Relaxed structures: CoPtAl2

In CoPtAl2, every Co atom was replaced by Rh or Ir. Each began in the structure of CoPtAl2, and the atoms and the lattice relaxed within its symmetry.

IrPtAl2 (P4/mmm), unstable to distortion according to a learned potential, relaxed in PBEsol (VASP):
{"group": "P4/mmm", "cell": {"a": 3.106, "c": 5.747}, "sites": [["Al", "2g", 0, 0, 0.2472], ["Ir", "1c", 0.5, 0.5, 0], ["Pt", "1d", 0.5, 0.5, 0.5]]}

IrPtAl2 (P4/mmm), held on the lattice of CoPtAl2, relaxed in PBEsol (VASP):
{"group": "P4/mmm", "cell": {"a": 2.964, "c": 5.842}, "sites": [["Al", "2g", 0, 0, 0.248], ["Ir", "1c", 0.5, 0.5, 0], ["Pt", "1d", 0.5, 0.5, 0.5]]}
